Tetragonal Ni4SeO3 from first principles

Ni4SeO3 was modelled from CuO (C2/c) by replacing Cu by Cr, then replacing Cr by Ni, then replacing 25% of the O by Se in an ordered pattern.

The DFT code relaxed the cell in r2SCAN, with the DFT code's soft PAW datasets, plane waves to 500 eV, Gaussian smearing of 0.1 eV. A copy was also relaxed with PBEsol, the machine-learned potential PET-MAD-S 1.6 and the hybrid HSE06.

Computing times, on virtual CPUs of a shared AMD EPYC server
Method | k-points | One run
r2SCAN | 10×10×10 | 97 s on 1 CPU
PBEsol | 10×10×10 | 52 s on 1 CPU
r2SCAN+rVV10 | 10×10×10 | 54 s on 1 CPU
HISS | 10×10×10 | 55 s on 12 CPUs
HSE06 | 10×10×10 | 59 s on 12 CPUs
PET-MAD-S 1.6 | n/a | under 1 s on 1 CPU
PBEsol+DMFT (w2dynamics) | 8×8×8 | not given
One run is the wall time to compute the 8-atom cell from scratch, at fixed geometry with those k-points, plus any analysis of its bands, orbitals and charges, which differs between methods. DMFT's k-points and times are for primitive cells, which can have fewer atoms, and one run covers its bands and all the iterations of its loop.

The properties listed below are for a state with no moment on Ni. The density of states is a broadened average over interpolated bands, and can be 20% or more from the value at the Fermi level itself.

Tetragonal, I-42m (No. 121), with a = 4.184 Å, c = 10.654 Å
Se 2a (0, 0, 0)
O 2b (0, 0, 1/2), 4e (0, 0, 0.2439)
Ni 8i (0.269, 0.269, 0.1347)

Property | r2SCAN | PBEsol | PET-MAD-S 1.6 | HSE06
Formation energy (eV/atom) | −0.643 | −0.521 | n/a | −0.795
Volume per atom (Å³) | 11.66 | 11.48 | 11.58 | 11.77
Bulk modulus (GPa) | n/a | 158 | 171 | n/a
Density of states within 0.4 eV of E_F (states/eV per atom) | 0.45 | 0.66 | n/a | n/a
Shear modulus (GPa) | n/a | 31 | 35 | n/a
Debye temperature from elasticity (K) | n/a | 328 | 348 | n/a

It has no band gap in r2SCAN, and the states at the Fermi level are mainly Ni d. Dynamical mean-field theory (PBEsol+DMFT in w2dynamics; U = 8.9 eV and J = 0.93 eV on Ni d; a static U of 8 eV on O p and 3 eV on Se p) describes the paramagnet at 600 K. Such results depend on U and J, and some true Mott insulators stay metals. The paramagnet is a metal whose quasiparticles are damped, so its mass enhancement is rough. It has a mass enhancement of 3.2 and unscreened d moments of up to 0.7 μB.

At 0 K, r2SCAN finds no imaginary vibration at the zone centre. Its r2SCAN energy of mixing from NiO and NiSe in the P42/mmc structure is +217 meV/atom.